Relaxed structures: TaW5Mo2

In TaW5Mo2, one W atom in 20 (next to 2 Mo and 6 W) was replaced by Fe or Bi. All runs used one cell of 32 atoms, in which the atoms and the lattice relaxed.

Fe substituting for W (next to 2 Mo and 6 W) in TaW5Mo2 (Pm), 1 in 20, spin-polarized, relaxed in PBEsol:
32
Lattice="5.4685 4.4574 0.0043 5.4685 -4.4574 0.0043 -1.831 0 -10.2927" pbc="T T T"
Mo 1.827 -2.234 -9.037
Mo 4.561 -2.229 -9.031
Mo 1.827 2.234 -9.037
Mo 4.561 2.229 -9.031
W -0.027 0 -7.76
W 2.712 0 -7.746
W 5.45 0 -7.737
W 8.179 0 -7.742
Ta 3.644 -2.235 -6.429
Ta 6.379 -2.23 -6.428
Ta 3.644 2.235 -6.429
Ta 6.379 2.23 -6.428
W 1.822 0 -5.119
W 4.56 0 -5.117
W 7.301 0 -5.092
W 10.026 0 -5.088
W 2.725 -2.242 -3.817
W 5.444 -2.24 -3.81
W 2.725 2.242 -3.817
W 5.444 2.24 -3.81
W 0.897 0 -2.555
W 3.645 0 -2.549
W 6.397 0 -2.546
Fe 9.103 0 -2.549
Mo 4.553 -2.237 -1.286
Mo 7.303 -2.217 -1.287
Mo 4.553 2.237 -1.286
Mo 7.303 2.217 -1.287
W -0.008 0 -0.045
W 2.737 0 -0.017
W 5.479 0 -0.012
W 8.213 0 -0.032

Bi substituting for W (next to 2 Mo and 6 W) in TaW5Mo2 (Pm), 1 in 20, relaxed in PBEsol:
32
Lattice="5.5151 4.4821 0.0061 5.5151 -4.4821 0.0061 -1.8498 0 -10.3629" pbc="T T T"
W 6.394 0 -10.267
Mo 4.596 -2.251 -9.07
Mo 1.84 -2.233 -9.082
Mo 1.84 2.233 -9.082
Mo 4.596 2.251 -9.07
W -0.026 0 -7.813
W 2.733 0 -7.797
W 5.494 0 -7.784
W 8.249 0 -7.782
Ta 3.674 -2.238 -6.492
Ta 6.432 -2.237 -6.491
Ta 3.674 2.238 -6.492
Ta 6.432 2.237 -6.491
W -0.889 0 -5.233
W 1.841 0 -5.17
W 4.597 0 -5.169
W 7.338 0 -5.16
W 2.72 -2.179 -3.903
W 5.492 -2.24 -3.863
W 2.72 2.179 -3.903
W 5.492 2.24 -3.863
W 0.984 0 -2.555
W 3.677 0 -2.57
W 6.362 0 -2.574
Bi 9.188 0 -2.555
Mo 7.362 -2.247 -1.277
Mo 7.362 2.247 -1.277
Mo 4.615 -2.181 -1.238
Mo 4.615 2.181 -1.238
W 0.021 0 -0.004
W 2.767 0 0.004
W 5.513 0 -0.002
